Computed properties of Ga6IrTeSe (P-62c)

This crystal was modelled from Sc6IrTe2 (P-62m) by replacing 50% of the Te by Se in an ordered pattern, then replacing Sc by Ga.

Structure relaxed by r2SCAN in the program VASP. Relaxed separately: PBEsol (VASP) and the machine-learned potential PET-MAD-S 1.6.

Computing times, on virtual CPUs of a shared Intel Xeon server
Method | k-points | One run
r2SCAN (VASP) | 5×5×5 | 2.3 min on 12 CPUs
PBEsol (VASP) | 5×5×5 | 1.8 min on 8 CPUs
PET-MAD-S 1.6 | n/a | under 1 s on 1 CPU
One run is the wall time to compute the 18-atom cell from scratch, at fixed geometry with those k-points, plus any analysis of its bands, orbitals and charges, which differs between methods.

The density of states is a broadened average over interpolated bands, and can be 20% or more from the value at the Fermi level itself.

data_Ga6IrTeSe
_symmetry_space_group_name_H-M 'P-62c'
_symmetry_Int_Tables_number 190
_cell_length_a 7.012
_cell_length_b 7.012
_cell_length_c 8.544
_cell_angle_alpha 90
_cell_angle_beta 90
_cell_angle_gamma 120
loop_
_atom_site_label
_atom_site_fract_x
_atom_site_fract_y
_atom_site_fract_z
Ga1 0 0.636 0
Ga2 0.2357 0.0176 0.25
Se1 0.6667 0.3333 0.25
Te1 0.3333 0.6667 0.25
Ir1 0 0 0

At 0 K, PET-MAD-S 1.6 finds no imaginary vibration at the zone centre.

Method | Formation energy (eV/atom) | Volume per atom (Å³) | Bulk modulus (GPa) | Density of states within 0.4 eV of E_F (states/eV per atom)
r2SCAN | −0.130 | 20.21 | n/a | 0.33
PBEsol | −0.164 | 19.65 | n/a | 0.36
PET-MAD-S 1.6 | −0.125 | 19.82 | 70 | n/a

It has no band gap in r2SCAN, and the states at the Fermi level are mainly Ga s, Ga p and Ir d.